Crystal record: HfZrGe2O8 (P-1)

This crystal was built from TiGeO4 (P21/c; itself made from TiO2 by substitution) by replacing Ti by Zr, then replacing 50% of the Zr by Hf in an ordered pattern.

How was it computed?
VASP relaxed the cell in r2SCAN, with PBE PAW potentials (O, Ge_d, Zr_sv, Hf_pv), a 520 eV cutoff, Gaussian smearing of 0.02 eV. That geometry also served for the hybrid HSE06@PBE (GPAW). A copy was also relaxed with PBEsol (VASP).

Computing times, on virtual CPUs of a shared Intel Xeon server
Method | k-points | One run
r2SCAN (VASP) | 5×6×5 | not given
r2SCAN (GPAW) | 5×6×5 | 5.4 min on 8 CPUs
PBEsol (VASP) | 5×6×5 | not given
r2SCAN+rVV10 (VASP) | 5×6×5 | not given
HSE06@PBE (GPAW) | 3×3×3 | 2.9 min on 4 CPUs
One run is the wall time to compute the 12-atom cell from scratch, at fixed geometry with those k-points, plus any analysis of its bands, orbitals and charges, which differs between methods.

What does the calculation predict?
Band gap (eV): r2SCAN gives 3.25, HSE06@PBE gives 4.42, PBEsol gives 2.59
Formation energy (eV/atom): r2SCAN gives −2.762, PBEsol gives −2.603
Volume per atom (Å³): r2SCAN gives 10.92, PBEsol gives 10.92
Harmonic-mean electron mass (m_e): r2SCAN gives 0.511, PBEsol gives 0.466
Harmonic-mean hole mass (m_e): r2SCAN gives 1.87, PBEsol gives 1.85

In r2SCAN the gap is direct; the valence edge is mainly O p.

What is known of its stability?
At 0 K, the machine-learned potential SevenNet-l3i5 finds no imaginary vibration in a supercell of 24 atoms.

Where are the atoms?
The crystal is triclinic, P-1 (No. 2), with a = 4.648 Å, b = 5.493 Å, c = 5.508 Å, α = 68.6°, β = 89.8°, γ = 89.8°. Its sites are O 2i (0.666, 0.371, 0.331), 2i (0.212, 0.672, 0.135), 2i (0.287, 0.169, 0.140), 2i (0.172, 0.126, 0.672); Hf 1f (1/2, 0, 1/2); Zr 1g (0, 1/2, 1/2); Ge 1e (1/2, 1/2, 0), 1a (0, 0, 0). Hf has 6 O at 2.04 to 2.11 Å; Zr has 6 O at 2.07 to 2.13 Å; Ge has 6 O at 1.86 to 1.97 Å.